InAl4As3Sb2 (Imm2)

The starting structure is that of AlAs (F-43m), with 2/5 of the As replaced by Sb and 1/5 of the Al replaced by In in one ordered arrangement.

We optimised the atoms and lattice with plane-wave r2SCAN in VASP, keeping the symmetry. We then ran the hybrid HSE06 (VASP) on the result. For comparison we relaxed it with PBEsol (VASP).

Computing times, on virtual CPUs of a shared Intel Xeon server
Method | k-points | One run
r2SCAN (VASP) | 6×6×6 | 5.5 min on 1 CPU
PBEsol (VASP) | 6×6×6 | 2.9 min on 1 CPU
LAK (VASP) | 6×6×6 | 15 min on 1 CPU
TASK (VASP) | 6×6×6 | 17 min on 1 CPU
HSE06 (VASP) | 4×4×4 | 6.6 min on 16 CPUs
One run is the wall time to compute the 10-atom cell from scratch, at fixed geometry with those k-points, plus any analysis of its bands, orbitals and charges, which differs between methods. Semilocal runs correct the energies, forces and stresses of HSE06 (VASP) for a coarse k-mesh, and a single run's time leaves them out.

Spin-orbit coupling is left out of the properties listed below, though the crystal holds Sb. The thermal expansion is from quasi-harmonic theory to first order, for the perfect crystal. Against 74 measured crystals, r2SCAN's mean coefficient was typically 10% off, and one time in ten 30% or more. PBEsol's was no worse, at 9% and 21%. The phonons were computed in supercells, with k-meshes of their own. The learned potential's expansion is only a rough guide: typically 10% off PBEsol's, and at times a third or more. The HSE06 k-mesh is coarse, which can put its gap about 0.05 eV off.

data_InAl4As3Sb2
_symmetry_space_group_name_H-M 'Imm2'
_symmetry_Int_Tables_number 44
_cell_length_a 4.22
_cell_length_b 4.22
_cell_length_c 29.768
_cell_angle_alpha 90
_cell_angle_beta 90
_cell_angle_gamma 90
loop_
_atom_site_label
_atom_site_fract_x
_atom_site_fract_y
_atom_site_fract_z
Al1 0 0 0.0083
Al2 0 0 0.5992
Al3 0 0 0.7945
Al4 0 0 0.4014
As1 0 0.5 0.0539
As2 0.5 0 0.1435
As3 0 0.5 0.2497
In1 0 0 0.1966
Sb1 0.5 0 0.348
Sb2 0 0.5 0.4549

At 0 K, r2SCAN finds no imaginary vibration at the zone centre.

Property | r2SCAN | HSE06 | PBEsol
Band gap (eV) | 1.27 | 1.55 | 0.82
Formation energy (eV/atom) | −0.407 | n/a | −0.234
Volume per atom (Å³) | 26.50 | n/a | 26.40
Mean linear thermal expansion coefficient at 300 K (10⁻⁶/K) | 4.22 | n/a | 3.37

In r2SCAN the gap is direct; the valence edge is mainly Sb p and As p.